Relaxed structures: Ta2MoGe2Si4

One point defect at a time was put into Ta2MoGe2Si4: Si vacancy (next to 3 Mo, 5 Si and 2 Ta); Si vacancy (next to 2 Ge, 3 Mo, 3 Si and 2 Ta). The perfect cell has 27 atoms. Its lattice was held, and the atoms relaxed.

A neutral Si vacancy (next to 3 Mo, 5 Si and 2 Ta) in Ta2MoGe2Si4 (C2), 27-atom cell, relaxed in r2SCAN:
{"group": "C2", "cell": {"a": 14.018, "b": 8.358, "c": 8.145, "beta": 124.3}, "sites": [["Ge", "4c", 0.0263, 0.2518, 0.7278], ["Ge", "4c", 0.1395, 0.7418, 0.6174], ["Ge", "4c", 0.1878, 0.7384, 0.0526], ["Mo", "2a", 0, 0.1503, 0], ["Mo", "4c", 0.172, 0.6712, 0.346], ["Si", "2a", 0, 0.8234, 0], ["Si", "4c", 0.0251, 0.5803, 0.7466], ["Si", "4c", 0.1355, 0.0901, 0.5979], ["Si", "4c", 0.16, 0.3408, 0.318], ["Si", "4c", 0.1678, 0.004, 0.3362], ["Si", "4c", 0.1965, 0.0864, 0.0699], ["Ta", "4c", 0.0297, 0.9203, 0.7241], ["Ta", "4c", 0.1374, 0.4175, 0.6096], ["Ta", "4c", 0.2011, 0.4176, 0.0555]]}

A neutral Si vacancy (next to 3 Mo, 5 Si and 2 Ta) in Ta2MoGe2Si4 (C2), 27-atom cell, relaxed in PBEsol:
{"group": "C2", "cell": {"a": 13.999, "b": 8.318, "c": 8.129, "beta": 124.41}, "sites": [["Ge", "4c", 0.0266, 0.2513, 0.7276], ["Ge", "4c", 0.139, 0.7425, 0.6162], ["Ge", "4c", 0.1891, 0.7401, 0.0536], ["Mo", "2a", 0, 0.1512, 0], ["Mo", "4c", 0.1719, 0.6711, 0.3452], ["Si", "2a", 0, 0.8211, 0], ["Si", "4c", 0.0247, 0.5799, 0.7474], ["Si", "4c", 0.1359, 0.089, 0.5989], ["Si", "4c", 0.1596, 0.3414, 0.3176], ["Si", "4c", 0.1678, 0.0037, 0.3358], ["Si", "4c", 0.1961, 0.0861, 0.0689], ["Ta", "4c", 0.0295, 0.9201, 0.7245], ["Ta", "4c", 0.1373, 0.4176, 0.6097], ["Ta", "4c", 0.2004, 0.4181, 0.0557]]}

A neutral Si vacancy (next to 2 Ge, 3 Mo, 3 Si and 2 Ta) in Ta2MoGe2Si4 (C2), 27-atom cell, relaxed in r2SCAN:
{"group": "C2", "cell": {"a": 14.018, "b": 8.358, "c": 8.145, "beta": 124.3}, "sites": [["Ge", "4c", 0.024, 0.2456, 0.7155], ["Ge", "4c", 0.1448, 0.7433, 0.6198], ["Ge", "4c", 0.1785, 0.7506, 0.0497], ["Mo", "2a", 0, 0.1785, 0], ["Mo", "4c", 0.1726, 0.6588, 0.3442], ["Si", "2a", 0, 0.5094, 0], ["Si", "4c", 0.0277, 0.5925, 0.737], ["Si", "4c", 0.1382, 0.0856, 0.5989], ["Si", "4c", 0.1585, 0.9956, 0.3139], ["Si", "4c", 0.1671, 0.3301, 0.335], ["Si", "4c", 0.1914, 0.0842, 0.0564], ["Ta", "4c", 0.0282, 0.9191, 0.7134], ["Ta", "4c", 0.139, 0.4198, 0.615], ["Ta", "4c", 0.194, 0.4161, 0.0525]]}

A neutral Si vacancy (next to 2 Ge, 3 Mo, 3 Si and 2 Ta) in Ta2MoGe2Si4 (C2), 27-atom cell, relaxed in PBEsol:
{"group": "C2", "cell": {"a": 13.999, "b": 8.318, "c": 8.129, "beta": 124.41}, "sites": [["Ge", "4c", 0.0244, 0.2458, 0.7163], ["Ge", "4c", 0.1443, 0.7442, 0.6189], ["Ge", "4c", 0.1777, 0.7519, 0.0501], ["Mo", "2a", 0, 0.1777, 0], ["Mo", "4c", 0.1722, 0.6588, 0.344], ["Si", "2a", 0, 0.5106, 0], ["Si", "4c", 0.0274, 0.5912, 0.7349], ["Si", "4c", 0.1388, 0.0849, 0.6001], ["Si", "4c", 0.1583, 0.9946, 0.3129], ["Si", "4c", 0.1669, 0.3301, 0.3347], ["Si", "4c", 0.1918, 0.0851, 0.0557], ["Ta", "4c", 0.0281, 0.9187, 0.7144], ["Ta", "4c", 0.1389, 0.4197, 0.6144], ["Ta", "4c", 0.194, 0.4162, 0.0526]]}
